Relaxed structures: Rb2ClI

In Rb2ClI, one Cl atom in 8 was replaced by S, Se or Te. All runs used one cell of 32 atoms, in which the atoms and the lattice relaxed.

Rb2ClI (P4/mmm), relaxed in PBEsol (GPAW):
{"group": "P4/mmm", "cell": {"a": 4.124, "c": 8.272}, "sites": [["Cl", "1c", 0.5, 0.5, 0], ["I", "1d", 0.5, 0.5, 0.5], ["Rb", "2g", 0, 0, 0.2283]]}

S substituting for Cl in Rb2ClI (P4/mmm), 1 in 8, spin-polarized, relaxed in PBEsol (GPAW):
{"group": "I4/mmm", "cell": {"a": 11.734, "c": 16.367}, "sites": [["Cl", "2b", 0, 0, 0.5], ["Cl", "4c", 0, 0.5, 0], ["Cl", "8h", 0.2433, 0.2433, 0.5], ["I", "4d", 0, 0.5, 0.25], ["I", "4e", 0, 0, 0.2359], ["I", "8f", 0.25, 0.25, 0.25], ["Rb", "16n", 0, 0.2484, 0.3847], ["Rb", "16n", 0, 0.2546, 0.1116], ["S", "2a", 0, 0, 0]]}

Se substituting for Cl in Rb2ClI (P4/mmm), 1 in 8, spin-polarized, relaxed in PBEsol (GPAW):
{"group": "I4/mmm", "cell": {"a": 11.774, "c": 16.384}, "sites": [["Cl", "2b", 0, 0, 0.5], ["Cl", "4c", 0, 0.5, 0], ["Cl", "8h", 0.2413, 0.2413, 0.5], ["I", "4d", 0, 0.5, 0.25], ["I", "4e", 0, 0, 0.2341], ["I", "8f", 0.25, 0.25, 0.25], ["Rb", "16n", 0, 0.2473, 0.3846], ["Rb", "16n", 0, 0.2577, 0.1125], ["Se", "2a", 0, 0, 0]]}

Te substituting for Cl in Rb2ClI (P4/mmm), 1 in 8, spin-polarized, relaxed in PBEsol (GPAW):
{"group": "I4/mmm", "cell": {"a": 11.85, "c": 16.446}, "sites": [["Cl", "2b", 0, 0, 0.5], ["Cl", "4c", 0, 0.5, 0], ["Cl", "8h", 0.2376, 0.2376, 0.5], ["I", "4d", 0, 0.5, 0.25], ["I", "4e", 0, 0, 0.2336], ["I", "8f", 0.25, 0.25, 0.25], ["Rb", "16n", 0, 0.2452, 0.3848], ["Rb", "16n", 0, 0.2629, 0.1147], ["Te", "2a", 0, 0, 0]]}
